Relaxed structures: MgLa2GeO6

In MgLa2GeO6, every La atom was replaced by Y or In. Each began in the structure of MgLa2GeO6, and the atoms and the lattice relaxed within its symmetry.

MgIn2GeO6 (R-3), relaxed in PBEsol (VASP):
{"group": "R-3", "cell": {"a": 5.328, "c": 13.409}, "sites": [["Ge", "3a", 0, 0, 0], ["In", "6c", 0, 0, 0.2227], ["Mg", "3b", 0, 0, 0.5], ["O", "18f", 0.0289, 0.6285, 0.7518]]}

MgIn2GeO6 (R-3), relaxed in r2SCAN (VASP):
{"group": "R-3", "cell": {"a": 5.321, "c": 13.378}, "sites": [["Ge", "3b", 0, 0, 0.5], ["In", "6c", 0, 0, 0.2761], ["Mg", "3a", 0, 0, 0], ["O", "18f", 0.0287, 0.4009, 0.2516]]}

MgIn2GeO6 (R-3), held on the lattice of MgLa2GeO6, relaxed in HSE06 (VASP):
{"group": "R-3", "cell": {"a": 5.514, "c": 13.291}, "sites": [["Ge", "3b", 0, 0, 0.5], ["In", "6c", 0, 0, 0.2801], ["Mg", "3a", 0, 0, 0], ["O", "18f", 0.0265, 0.2946, 0.5858]]}

MgIn2GeO6 (R-3), held on the lattice of MgLa2GeO6, relaxed in PBEsol (VASP):
{"group": "R-3", "cell": {"a": 5.51, "c": 13.255}, "sites": [["Ge", "3b", 0, 0, 0.5], ["In", "6c", 0, 0, 0.2783], ["Mg", "3a", 0, 0, 0], ["O", "18f", 0.0302, 0.2979, 0.586]]}

MgIn2GeO6 (R-3), held on the lattice of MgLa2GeO6, relaxed in r2SCAN (VASP):
{"group": "R-3", "cell": {"a": 5.519, "c": 13.326}, "sites": [["Ge", "3b", 0, 0, 0.5], ["In", "6c", 0, 0, 0.2788], ["Mg", "3a", 0, 0, 0], ["O", "18f", 0.0295, 0.2967, 0.5858]]}
